Crystal record: CuCdZnO3 (Imm2)

CuCdZnO3 was modelled from MgCdZnO3 (Imm2; itself made from ZnO by substitution) by replacing Mg by Cu.

How was it computed?
VASP relaxed the cell in PBE, with PBE PAW potentials (O, Cu, Zn, Cd), a 520 eV cutoff, Gaussian smearing of 0.1 eV. A copy was also relaxed with the machine-learned potential MACE-MPA-0.

Computing times, on virtual CPUs of a shared server
Method | k-points | One run
PBE (VASP) | 10×10×10 | 4.3 min on 4 CPUs
MACE-MPA-0 | n/a | under 1 s on 1 CPU
One run is the wall time to compute the 6-atom cell from scratch, at fixed geometry with those k-points, plus any analysis of its bands, orbitals and charges, which differs between methods.

The cell's proportions changed by 28% as it relaxed. PBE often misses the gap of magnetic compounds like this one. Bulk CuCdZnO3 was computed with parallel spins. At its relaxed geometry under PBE, one antiparallel start ends about 45 meV per magnetic atom higher, and no other order was tried.

Where are the atoms?
{"space_group": "Imm2 (No. 44)", "abc_angstrom": [3.587, 3.632, 12.169], "angles": [90, 90, 90], "sites": [["O", "2b", 0, 0.5, 0.3848], ["O", "2b", 0.5, 0, 0.2601], ["O", "2b", 0, 0.5, 0.1017], ["Cu", "2a", 0, 0, 0.3243], ["Zn", "2a", 0, 0, 0.6839], ["Cd", "2a", 0, 0, 0.9952]]}

What does the calculation predict?
Formation energy (eV/atom): PBE gives −0.910
Spin moment per atom (μB): PBE gives 0.17
Volume per atom (Å³): PBE gives 13.21, MACE-MPA-0 gives 13.41
Bulk modulus (GPa): MACE-MPA-0 gives 90

It has no band gap in PBE, and the states at the Fermi level are mainly Cu d and O p. Local-orbital PBEsol in the program SIESTA has no result, as it relaxes the crystal to another structure.

What is known of its stability?
At 0 K, MACE-MPA-0 finds no imaginary vibration in a supercell of 48 atoms.